Relaxed structures: SrCu2Se2

Films of SrCu2Se2 were cut with (11-20) or (10-11) faces. Each has the bulk's composition, and bare surfaces. Indices refer to the conventional cell of the ordered crystal (P-3m1). The in-plane lattice was held at the bulk's, and all atoms relaxed.

The (11-20) surface of SrCu2Se2 (P-3m1), 8.2 Å film, relaxed in HSE06:
20
Lattice="7.0293 0 0 0 7.2697 0 0 0 19.163" pbc="T T F"
Se 1.892 1.22 6.351
Se 5.137 6.05 6.351
Sr 0 3.635 6.467
Cu 4.254 0.99 6.97
Cu 2.776 6.279 6.97
Sr 0 0 8.4
Cu 2.554 2.365 8.447
Cu 4.476 4.905 8.447
Se 5.184 2.494 8.562
Se 1.845 4.775 8.562
Se 1.845 1.141 10.601
Se 5.184 6.129 10.601
Cu 4.476 1.27 10.716
Cu 2.554 6 10.716
Sr 0 3.635 10.763
Cu 2.776 2.644 12.193
Cu 4.254 4.625 12.193
Sr 0 0 12.696
Se 5.137 2.415 12.812
Se 1.892 4.854 12.812

The (11-20) surface of SrCu2Se2 (P-3m1), 8.2 Å film, relaxed in PBEsol:
20
Lattice="6.9359 0 0 0 7.1158 0 0 0 19.163" pbc="T T F"
Se 1.89 1.167 6.371
Se 5.046 5.949 6.371
Sr 0 3.558 6.513
Cu 4.2 0.973 7.071
Cu 2.736 6.143 7.071
Sr 0 0 8.414
Cu 2.491 2.251 8.48
Cu 4.445 4.865 8.48
Se 5.089 2.488 8.599
Se 1.847 4.628 8.599
Se 1.847 1.07 10.564
Se 5.089 6.045 10.564
Cu 4.445 1.307 10.683
Sr 0 3.558 10.749
Cu 2.491 5.809 10.683
Cu 2.736 2.585 12.092
Cu 4.2 4.531 12.092
Sr 0 0 12.65
Se 5.046 2.391 12.792
Se 1.89 4.725 12.792

The (11-20) surface of SrCu2Se2 (P-3m1), 8.2 Å film, relaxed in r2SCAN:
20
Lattice="7.0183 0 0 0 7.207 0 0 0 19.163" pbc="T T F"
Se 1.906 1.188 6.355
Se 5.112 6.019 6.355
Sr 0 3.604 6.465
Cu 4.234 0.978 7.05
Cu 2.784 6.229 7.05
Sr 0 0 8.405
Cu 2.533 2.301 8.459
Cu 4.486 4.906 8.459
Se 5.158 2.501 8.578
Se 1.861 4.706 8.578
Se 1.861 1.102 10.585
Se 5.158 6.105 10.585
Cu 4.486 1.302 10.704
Cu 2.533 5.905 10.704
Sr 0 3.604 10.758
Cu 2.784 2.626 12.113
Cu 4.234 4.581 12.113
Sr 0 0 12.698
Se 5.112 2.415 12.808
Se 1.906 4.792 12.808

The (10-11) surface of SrCu2Se2 (P-3m1), 9.5 Å film, relaxed in HSE06:
15
Lattice="4.1971 0 0 -2.0986 7.9134 0 0 0 21.2106" pbc="T T F"
Se 2.099 7.37 7.087
Cu 0 6.203 7.264
Sr 2.099 1.619 7.387
Se 0 3.824 7.574
Cu 2.099 5.034 8.39
Cu 2.099 7.737 9.563
Se 2.099 1.049 10.362
Sr 0 3.298 10.605
Se 2.099 5.547 10.848
Cu 0 6.773 11.648
Cu 2.099 1.562 12.821
Se 0 2.772 13.637
Sr 2.099 4.978 13.824
Cu 0 0.393 13.947
Se 0 7.14 14.124

The (10-11) surface of SrCu2Se2 (P-3m1), 9.5 Å film, relaxed in PBEsol:
15
Lattice="4.1083 0 0 -2.0542 7.7952 0 0 0 21.2106" pbc="T T F"
Se 2.054 7.348 6.988
Sr 2.054 1.711 7.416
Cu 0 6.29 7.545
Se 0 3.915 7.649
Cu 2.054 5.051 8.506
Cu 2.054 7.571 9.405
Se 2.054 0.954 10.31
Sr 0 3.249 10.605
Se 2.054 5.544 10.9
Cu 0 6.722 11.805
Cu 2.054 1.446 12.705
Se 0 2.583 13.562
Cu 0 0.208 13.665
Sr 2.054 4.787 13.795
Se 0 6.945 14.223

The (10-11) surface of SrCu2Se2 (P-3m1), 9.5 Å film, relaxed in r2SCAN:
15
Lattice="4.161 0 0 -2.0805 7.8893 0 0 0 21.2106" pbc="T T F"
Se 2.08 7.394 7.024
Sr 2.08 1.685 7.376
Cu 0 6.273 7.408
Se 0 3.902 7.605
Cu 2.08 5.115 8.452
Cu 2.08 7.673 9.467
Se 2.08 1.001 10.329
Sr 0 3.288 10.605
Se 2.08 5.575 10.882
Cu 0 6.792 11.743
Cu 2.08 1.462 12.758
Se 0 2.675 13.605
Cu 0 0.303 13.803
Sr 2.08 4.891 13.834
Se 0 7.072 14.187
